Cs2PbF2Cl4 (I4/mmm)

The starting structure is a calculated one, made by putting other elements into a structure from the Materials Project or the Crystallography Open Database and relaxing it with the learned potential PET-OMat.

Structure relaxed by HSE06 in the program VASP. Also run on that structure: SCAN (GPAW). Relaxed separately: r2SCAN (VASP) and the machine-learned potential PET-MAD-S 1.6.

Computing times, on virtual CPUs of a shared Intel Xeon server
Method | k-points | One run
HSE06 (VASP) | 2×2×2 | not given
r2SCAN (VASP) | 5×5×5 | not given
SCAN (GPAW) | 5×5×5 | 14 min on 2 CPUs
Hartree-Fock (VASP) | 3×3×3 | not given
PET-MAD-S 1.6 | n/a | under 1 s on 1 CPU
One run is the wall time to compute the 9-atom cell from scratch, at fixed geometry with those k-points, plus any analysis of its bands, orbitals and charges, which differs between methods. Semilocal runs correct the energies, forces and stresses of HSE06 (VASP) for a coarse k-mesh, and a single run's time leaves them out.

A machine-learned potential finds that this structure, once disturbed, distorts and gains at least 15 meV per atom. Spin-orbit coupling is left out of the properties listed below, though the crystal holds Pb. The HSE06 k-mesh is coarse, which can put its gap about 0.05 eV off.

Property | Method and value
Band gap (eV) | HSE06 gives 3.33, r2SCAN gives 2.16, SCAN gives 2.41
Formation energy (eV/atom) | HSE06 gives −1.763, r2SCAN gives −1.923, PET-MAD-S 1.6 gives −1.944
Volume per atom (Å³) | HSE06 gives 31.28, r2SCAN gives 29.92, PET-MAD-S 1.6 gives 29.94
Harmonic-mean electron mass (m_e) | HSE06 gives 0.760, r2SCAN gives 0.723, SCAN gives 0.804

In HSE06 the gap is direct; the valence edge is mainly Cl p; the conduction edge is mainly Pb s and Cl p. Hartree-Fock typically makes a semiconductor's gap 5.9 eV too wide. Hartree-Fock in the program VASP disagrees on the band gap, giving 10.08 eV. Local-orbital PBEsol+D3 in the program SIESTA disagrees on the band gap, giving 1.19 eV. TASK in the program GPAW has no result, as it didn't converge within the allowed steps.

At 0 K, PET-MAD-S 1.6 finds it unstable, with imaginary vibration at the zone centre (down to 29i cm⁻¹).

Tetragonal, I4/mmm (No. 139), with a = 7.267 Å, c = 10.664 Å
F 4e (0, 0, 0.1963)
Cl 8h (0.244, 0.244, 0)
Cs 4d (0, 1/2, 1/4)
Pb 2a (0, 0, 0)

Pb has 4 Cl at 2.51 and 2 F at 2.09 Å.